Computed properties of Li5AgV2S6Se2 (Cm)

Li5AgV2S6Se2 was derived from Ag3VS3Se (R3m) by replacing 83.3% of the Ag by Li in an ordered pattern.

Structure relaxed by r2SCAN in the program VASP. Also run on that structure: the hybrid HSE06 (VASP). Relaxed separately: PBEsol (VASP).

Computing times, on virtual CPUs of a shared Intel Xeon server
Method | k-points | One run
r2SCAN (VASP) | 4×4×4 | 4.5 min on 8 CPUs
PBEsol (VASP) | 4×4×4 | 4.1 min on 4 CPUs
HSEsol (VASP) | 2×2×2 | 2.5 min on 12 CPUs
HSE06 (VASP) | 2×2×2 | 5.4 min on 12 CPUs
One run is the wall time to compute the 16-atom cell from scratch, at fixed geometry with those k-points, plus any analysis of its bands, orbitals and charges, which differs between methods. Semilocal runs correct the energies, forces and stresses of HSE06 (VASP) for a coarse k-mesh, and a single run's time leaves them out.

The formation energy's elemental references include the S8 molecule. Optical values are for the mean permittivity over polarisations, from direct transitions, broadened by 0.1 eV or more, and lack excitons, local fields and phonons. They have a k-mesh of their own (6×6×6), which can leave them a few per cent off. For HSE06 they come from the transitions of r2SCAN, all moved by the difference between the direct gaps, which can jump by a few tenths of an eV where that gap changes its k-point or its bands. The onset of absorption is not the band gap. In tests on known crystals, it was typically 23% too low in PBEsol and 8% too low in r2SCAN, but 9% too high with the hybrid HSE06. The HSE06 k-mesh is coarse, which can put its gap about 0.05 eV off.

The crystal is monoclinic (Cm). Its primitive cell in POSCAR format:
Li5AgV2S6Se2
1.0
4.2949 -2.3966 6.6867
-4.2949 -2.3966 6.6867
0 -4.987 -6.7578
S V Se Li Ag
6 2 2 5 1
Direct
0.7691 0.1952 0.8162
0.2797 0.686 0.3176
0.1818 0.1818 0.2203
0.6832 0.6832 0.7302
0.1952 0.7691 0.8162
0.686 0.2797 0.3176
0.0811 0.0811 0.9122
0.5893 0.5893 0.42
0.1981 0.1981 0.8063
0.6971 0.6971 0.2923
0.8304 0.3342 0.6614
0.3271 0.8357 0.162
0.3375 0.3375 0.1764
0.3342 0.8304 0.6614
0.8357 0.3271 0.162
0.8356 0.8356 0.6669

Band gap (eV): r2SCAN gives 1.60, HSE06 gives 2.43, PBEsol gives 1.34
Formation energy (eV/atom): r2SCAN gives −1.122, PBEsol gives −0.941
Volume per atom (Å³): r2SCAN gives 26.60, PBEsol gives 25.94
Onset of strong absorption (10 per μm), in eV: r2SCAN gives 2.49, HSE06 gives 2.94, PBEsol gives 2.23

In r2SCAN the gap is indirect; the valence edge is mainly S p, Ag d and Se p; the conduction edge is mainly V d.

Its r2SCAN energy of mixing from Ag3VS3Se and Li3VS3Se in the R3m structure is −6 meV/atom.